FePd5Cu6 (Immm)

The starting structure is a calculated one from the Alexandria database (agm006132993).

How was it computed?
PBEsol: plane-wave DFT (our DFT code), gave the structure
MACE-MPA-0: machine-learned potential, relaxed for itself
r2SCAN: meta-GGA DFT (VASP), at the PBEsol geometry

Computing times, on virtual CPUs of a shared AMD EPYC server
Method | k-points | One run
PBEsol (our DFT code) | 10×10×10 | 2.3 min on 4 CPUs
r2SCAN (VASP) | 10×10×10 | not given
MACE-MPA-0 | n/a | under 1 s on 1 CPU
PBEsol+DMFT (w2dynamics) | 10×10×10 | not given
One run is the wall time to compute the 12-atom cell from scratch, at fixed geometry with those k-points, plus any analysis of its bands, orbitals and charges, which differs between methods. DMFT's k-points and times are for primitive cells, which can have fewer atoms, and one run covers its bands and all the iterations of its loop.

The density of states is a broadened average over interpolated bands, and can be 20% or more from the value at the Fermi level itself. Bulk FePd5Cu6 was computed with parallel spins. At its relaxed geometry under PBEsol, the lower of two antiparallel starts ends about 20 meV per magnetic atom higher, and no other order was tried.

Where are the atoms?
The crystal is orthorhombic (Immm). Its primitive cell in fractional coordinates:
a, b, c = 3.811, 6.998, 6.998 Å; α, β, γ = 69.77°, 74.2°, 105.8°
Fe 0 0 0
Cu 0.2463 0.7463 0.2537
Cu 0.7537 0.2537 0.7463
Cu 0.2505 0.4161 0.9152
Cu 0.7495 0.5839 0.0848
Cu 0.7495 0.9152 0.4161
Cu 0.2505 0.0848 0.5839
Pd 0.5 0.5 0.5
Pd 0 0.3305 0.3305
Pd 0 0.6695 0.6695
Pd 0.5 0.1576 0.1576
Pd 0.5 0.8424 0.8424

What does the calculation predict?
Formation energy (eV/atom): PBEsol gives −0.053, MACE-MPA-0 gives −0.080
Spin moment per atom (μB): PBEsol gives 0.33, r2SCAN gives 0.34
Volume per atom (Å³): PBEsol gives 12.83, MACE-MPA-0 gives 13.60
Bulk modulus (GPa): PBEsol gives 182, MACE-MPA-0 gives 142
Density of states within 0.4 eV of E_F (states/eV per atom): PBEsol gives 0.70, r2SCAN gives 0.57
Shear modulus (GPa): PBEsol gives 53, MACE-MPA-0 gives 47

It has no band gap in PBEsol. Dynamical mean-field theory (PBEsol+DMFT in w2dynamics; U = 6.6 eV and J = 0.82 eV on Fe d; U = 5.1 eV and J = 0.7 eV on Pd d) describes the paramagnet at 600 K. Such results depend on U and J. The paramagnet is a metal whose carriers scatter strongly off the large moments of Fe, so no mass enhancement is given. It has unscreened d moments of up to 2.8 μB.

What is known of its stability?
At 0 K, PBEsol finds no imaginary vibration at the zone centre.